Relaxed structures: WPtNi2

Films of WPtNi2 with (100) faces were cut to different thicknesses. Each has the bulk's composition, and bare surfaces. The in-plane lattice was held at the bulk's, and all atoms relaxed.

The (100) surface of WPtNi2 (I-4m2), 3.6 Å film, relaxed in r2SCAN:
8
Lattice="7.703 0 0 0 3.6533 0 0 0 14.822" pbc="T T F"
Pt 5.565 0 6.3
Ni 0.128 1.827 6.383
Ni 2.114 0 6.799
W 3.747 1.827 6.915
W 7.598 0 7.907
Ni 5.966 1.827 8.023
Ni 3.98 0 8.439
Pt 1.714 1.827 8.522

The (100) surface of WPtNi2 (I-4m2), 3.6 Å film, relaxed in PBEsol:
8
Lattice="7.6648 0 0 0 3.6441 0 0 0 14.822" pbc="T T F"
Pt 5.565 0 6.333
Ni 0.104 1.822 6.414
Ni 2.084 0 6.756
W 3.743 1.822 6.876
W 7.576 0 7.946
Ni 5.917 1.822 8.066
Ni 3.936 0 8.408
Pt 1.733 1.822 8.489

The (100) surface of WPtNi2 (I-4m2), 5.5 Å film, relaxed in r2SCAN:
12
Lattice="7.703 0 0 0 3.6533 0 0 0 16.644" pbc="T T F"
Ni 2.117 0 6.529
Pt 5.713 0 6.514
W 3.834 1.827 6.548
Ni 7.674 1.827 6.611
Ni 3.855 0 8.322
W 7.686 0 8.322
Pt 1.926 1.827 8.322
Ni 5.629 1.827 8.322
Ni 7.674 1.827 10.033
Ni 2.117 0 10.115
Pt 5.713 0 10.13
W 3.834 1.827 10.096

The (100) surface of WPtNi2 (I-4m2), 5.5 Å film, relaxed in PBEsol:
12
Lattice="7.6648 0 0 0 3.6441 0 0 0 16.644" pbc="T T F"
Ni 2.085 0 6.543
Pt 5.687 0 6.519
W 3.817 1.822 6.55
Ni 7.643 1.822 6.607
Ni 3.838 0 8.322
W 7.65 0 8.322
Pt 1.921 1.822 8.322
Ni 5.614 1.822 8.322
Ni 7.643 1.822 10.037
Ni 2.085 0 10.101
Pt 5.687 0 10.125
W 3.817 1.822 10.094

The (100) surface of WPtNi2 (I-4m2), 7.3 Å film, relaxed in r2SCAN:
16
Lattice="7.703 0 0 0 3.6533 0 0 0 18.466" pbc="T T F"
Pt 5.671 0 6.489
Ni 0.018 1.827 6.536
Ni 2.122 0 6.556
W 3.816 1.827 6.623
W 7.699 0 8.131
Ni 5.702 1.827 8.291
Ni 3.845 0 8.351
Pt 1.939 1.827 8.361
Pt 5.791 0 10.105
Ni 7.697 1.827 10.115
Ni 1.851 0 10.175
W 3.848 1.827 10.335
W 7.667 0 11.843
Ni 3.869 0 11.93
Ni 5.973 1.827 11.911
Pt 1.82 1.827 11.978

The (100) surface of WPtNi2 (I-4m2), 7.3 Å film, relaxed in PBEsol:
16
Lattice="7.6648 0 0 0 3.6441 0 0 0 18.466" pbc="T T F"
Pt 5.649 0 6.497
Ni 0.021 1.822 6.542
Ni 2.091 0 6.57
W 3.8 1.822 6.622
W 7.662 0 8.146
Ni 3.828 0 8.346
Ni 5.678 1.822 8.293
Pt 1.93 1.822 8.364
Pt 5.763 0 10.102
Ni 7.661 1.822 10.12
Ni 1.846 0 10.173
W 3.829 1.822 10.32
W 7.632 0 11.844
Ni 3.853 0 11.924
Ni 5.924 1.822 11.896
Pt 1.816 1.822 11.969
